Relaxed structures: K

The crystal structure of K was changed from bcc to fcc or hcp. The composition was held, and the atoms and the lattice relaxed within each structure's symmetry.

K (Fm-3m), relaxed in LDA (GPAW):
{"group": "Fm-3m", "cell": {"a": 6.307}, "sites": [["K", "4a", 0, 0, 0]]}

K (P63/mmc), relaxed in LDA (GPAW):
{"group": "P6_3/mmc", "cell": {"a": 4.463, "c": 7.274}, "sites": [["K", "2c", "1/3", "2/3", 0.25]]}
